Crystal record: ZnIn2SnN4 (Pmm2)

This crystal was derived from ZnGa2SnN4 (Pmm2; itself made from GaAlP2 by substitution) by replacing Ga by In.

Structure relaxed by PBEsol in the program VASP. Also run on that structure: the hybrid HSE06 (VASP). Relaxed separately: the machine-learned potential MACE-MPA-0 and r2SCAN (VASP).

Computing times, on virtual CPUs of a shared AMD EPYC server
Method | k-points | One run
PBEsol (VASP) | 8×4×6 | 3.2 min on 1 CPU
r2SCAN (VASP) | 8×4×6 | 2.9 min on 6 CPUs
HSE06 (VASP) | 4×2×3 | 1.8 min on 16 CPUs
M06-SX (VASP) | 4×2×3 | 2.1 min on 16 CPUs
MACE-MPA-0 | n/a | under 1 s on 1 CPU
One run is the wall time to compute the 8-atom cell from scratch, at fixed geometry with those k-points, plus any analysis of its bands, orbitals and charges, which differs between methods.

The crystal is orthorhombic (Pmm2). Its primitive cell in extended XYZ format, in Å:
8
Lattice="3.4564 0 0 0 6.9238 0 0 0 4.8533" pbc="T T T"
N 1.728 5.203 3.571
N 0 0 1.324
N 1.728 1.721 3.571
N 0 3.462 1.257
Zn 1.728 0 2.368
In 0 5.29 4.852
In 0 1.634 4.852
Sn 1.728 3.462 2.471

Zn has 4 N at 2.02 to 2.10 Å; In has 4 N at 2.10 to 2.22 Å; Sn has 4 N at 2.06 to 2.11 Å.

Property | Method and value
Band gap (eV) | PBEsol gives 0.00, HSE06 gives 0.29, r2SCAN gives 0.00
Formation energy (eV/atom) | PBEsol gives −0.004, MACE-MPA-0 gives 0.071, r2SCAN gives −0.065
Volume per atom (Å³) | PBEsol gives 14.52, MACE-MPA-0 gives 15.01, r2SCAN gives 14.64
Bulk modulus (GPa) | PBEsol gives 136, MACE-MPA-0 gives 124
Shear modulus (GPa) | PBEsol gives 56, MACE-MPA-0 gives 52
Debye temperature from elasticity (K) | PBEsol gives 393, MACE-MPA-0 gives 382

It has no band gap in PBEsol. GAM in the program VASP disagrees on the formation energy, giving 0.332 eV/atom.

At 0 K, PBEsol finds no imaginary vibration at the zone centre.